Hf3ZrC2 (Pm)

Hf3ZrC2 was derived from Hf3ZrC2 (R-3m) by rearranging the Zr and Hf atoms into a pattern of space group Pm.

How was it computed?
r2SCAN: meta-GGA DFT (VASP), gave the structure
PBEsol: plane-wave DFT (Quantum ESPRESSO), relaxed for itself
SevenNet-l3i5: machine-learned potential, relaxed for itself

Computing times, on virtual CPUs of a shared Intel Xeon server
Method | k-points | One run
r2SCAN (VASP) | 8×12×8 | not given
r2SCAN (GPAW) | 8×12×8 | 5.5 min on 8 CPUs
PBEsol (Quantum ESPRESSO) | 8×12×8 | not given
MN12-L (VASP) | 8×12×8 | not given
revTPSS (VASP) | 8×12×8 | not given
SevenNet-l3i5 | n/a | under 1 s on 1 CPU
One run is the wall time to compute the 6-atom cell from scratch, at fixed geometry with those k-points, plus any analysis of its bands, orbitals and charges, which differs between methods.

The formation energy's elemental references include diamond-cubic C. The density of states is a broadened average over interpolated bands, and can be 20% or more from the value at the Fermi level itself.

What does the calculation predict?
Property | r2SCAN | PBEsol | SevenNet-l3i5
Formation energy (eV/atom) | −0.793 | −0.714 | −0.730
Volume per atom (Å³) | 16.52 | 16.14 | 17.14
Bulk modulus (GPa) | n/a | n/a | 123
Density of states at E_F (states/eV per atom) | 0.56 | 0.52 | n/a

It has no band gap in r2SCAN, and the states at the Fermi level are mainly Hf d and Zr d.

What is known of its stability?
At 0 K, SevenNet-l3i5 finds no imaginary vibration in a supercell of 12 atoms.

Where are the atoms?
The crystal is monoclinic (Pm). Its primitive cell in POSCAR format:
Hf3ZrC2
1.0
0 -1.9197 5.2782
3.2901 0 0
0 5.7129 -0.0148
C Zr Hf
2 1 3
Direct
0.9978 0 0.0022
0.9951 0.5 0.4955
0.2417 0 0.7474
0.7631 0 0.2547
0.2329 0.5 0.2466
0.7694 0.5 0.7537